Relaxed structures: TiSe2

Superlattices of TiSe2 and ZrSe2 were built with (0001) interfaces. Each has n planes of Ti and then n of Zr, and n was varied. Each stands free: its atoms and lattice relaxed, so the two kinds of layer share one in-plane lattice. The two pure crystals are given unstrained, in the same structure.

ZrTiSe4 (P-3m1), 1 + 1 superlattice, relaxed in PBE+D3(BJ) (GPAW):
{"group": "P-3m1", "cell": {"a": 3.612, "c": 11.81}, "sites": [["Se", "2d", "1/3", "2/3", 0.14], ["Se", "2d", "1/3", "2/3", 0.627], ["Ti", "1b", 0, 0, 0.5], ["Zr", "1a", 0, 0, 0]]}

ZrTiSe4 (P-3m1), 2 + 2 superlattice, relaxed in PBE+D3(BJ) (GPAW):
{"group": "P-3m1", "cell": {"a": 3.611, "c": 23.639}, "sites": [["Se", "2d", "1/3", "2/3", 0.1985], ["Se", "2d", "1/3", "2/3", 0.4421], ["Se", "2d", "1/3", "2/3", 0.6849], ["Se", "2d", "1/3", "2/3", 0.9414], ["Ti", "2c", 0, 0, 0.3785], ["Zr", "2c", 0, 0, 0.1285]]}
